Tetragonal Ti4MoN4 from first principles

The starting structure is a calculated one from the Alexandria database (agm006043503).

The geometry is from r2SCAN (our DFT code, 500 eV cutoff) under symmetry constraints. Single-point runs followed with the hybrid HSE06 (our DFT code). Values from PBEsol (our DFT code) and the machine-learned potential PET-MAD-S 1.6 follow a separate relaxation.

Computing times, on virtual CPUs of a shared Intel Xeon server
Method | k-points | One run
r2SCAN (our DFT code) | 9×9×9 | 1.7 min on 1 CPU
r2SCAN (VASP) | 9×9×9 | not given
PBEsol (our DFT code) | 9×9×9 | 79 s on 1 CPU
r2SCAN (our DFT code, second run) | 9×9×9 | 60 s on 1 CPU
HSE06 (our DFT code) | 9×9×9 | 78 s on 8 CPUs
HISS (our DFT code) | 9×9×9 | 90 s on 8 CPUs
PET-MAD-S 1.6 | n/a | under 1 s on 1 CPU
One run is the wall time to compute the 9-atom cell from scratch, at fixed geometry with those k-points, plus any analysis of its bands, orbitals and charges, which differs between methods.

HSE06 tends to make a metal's bands too wide and its moments too large, so a GGA is often nearer to measurement. The density of states is a broadened average over interpolated bands, and can be 20% or more from the value at the Fermi level itself.

{"space_group": "I4/m (No. 87)", "abc_angstrom": [6.643, 6.643, 4.238], "angles": [90, 90, 90], "sites": [["N", "8h", 0.305, 0.1024, 0], ["Ti", "8h", 0.1949, 0.3973, 0], ["Mo", "2a", 0, 0, 0]]}

Property | r2SCAN | HSE06 | PBEsol | PET-MAD-S 1.6
Formation energy (eV/atom) | −1.637 | n/a | −1.646 | −1.679
Volume per atom (Å³) | 10.39 | n/a | 10.20 | 10.38
Bulk modulus (GPa) | n/a | n/a | 277 | 249
Density of states at E_F (states/eV per atom) | 0.29 | 0.20 | 0.32 | n/a
Shear modulus (GPa) | n/a | n/a | 179 | 142
Debye temperature from elasticity (K) | n/a | n/a | 817 | 733
Highest phonon at Γ (cm⁻¹) | n/a | n/a | 647 | 624

It has no band gap in r2SCAN, and the states at the Fermi level are mainly Ti d and Mo d. It has none in HSE06 or HISS either.

At 0 K, PBEsol finds no imaginary vibration at the zone centre.